Orthorhombic Mg2Hg2TeSe3 from first principles

Mg2Hg2TeSe3 was built from MgHgTe2 (P-4m2) by replacing 75% of the Te by Se in an ordered pattern.

We optimised the atoms and lattice with plane-wave HSE06 in our DFT code, keeping the symmetry. For comparison we relaxed it with r2SCAN (our DFT code) and the hybrid B3LYP+SOC (our DFT code).

Computing times, on virtual CPUs of a shared AMD EPYC server
Method | k-points | One run
HSE06 (our DFT code) | 4×4×4 | 92 s on 2 CPUs
r2SCAN (our DFT code) | 4×4×4 | 61 s on 1 CPU
mBJ (VASP) | 4×4×4 | not given
MS0 (VASP) | 4×4×4 | not given
B3LYP+SOC (our DFT code) | 3×3×3 | 3.4 min on 4 CPUs
One run is the wall time to compute the 8-atom cell from scratch, at fixed geometry with those k-points, plus any analysis of its bands, orbitals and charges, which differs between methods. Semilocal runs correct the energies, forces and stresses of B3LYP+SOC (our DFT code) for a coarse k-mesh, and a single run's time leaves them out.

B3LYP is a global hybrid with parameters that were fitted to molecules.

Property | Method and value
Band gap (eV) | HSE06 gives 1.35, r2SCAN gives 0.95, B3LYP+SOC gives 1.38
Formation energy (eV/atom) | HSE06 gives −0.797, r2SCAN gives −0.783
Volume per atom (Å³) | HSE06 gives 29.41, r2SCAN gives 29.42, B3LYP+SOC gives 30.59
Bulk modulus (GPa) | B3LYP+SOC gives 41
Harmonic-mean electron mass (m_e) | r2SCAN gives 0.108
Harmonic-mean hole mass (m_e) | r2SCAN gives 0.26

In HSE06 the gap is direct in this ordered cell. PBEsol in the program VASP disagrees on the band gap, giving 0.51 eV.

At 0 K, HSE06 finds no imaginary vibration at the zone centre. Its HSE06 energy of mixing from MgHgTe2 and MgHgSe2 in the P-4m2 structure is +8 meV/atom.

The crystal is orthorhombic, Fmm2 (No. 42), with a = 8.777 Å, b = 8.793 Å, c = 12.195 Å. Its sites are Mg 8c (0, 0.235, 0.2555); Se 8b (1/4, 1/4, 0.3683), 4a (0, 0, 0.1291); Te 4a (0, 0, 0.6312); Hg 8d (0.257, 0, 0.4960). Mg has 3 Se at 2.58 to 2.59 and 1 Te at 2.78 Å; Hg has 3 Se at 2.68 to 2.69 and 1 Te at 2.79 Å.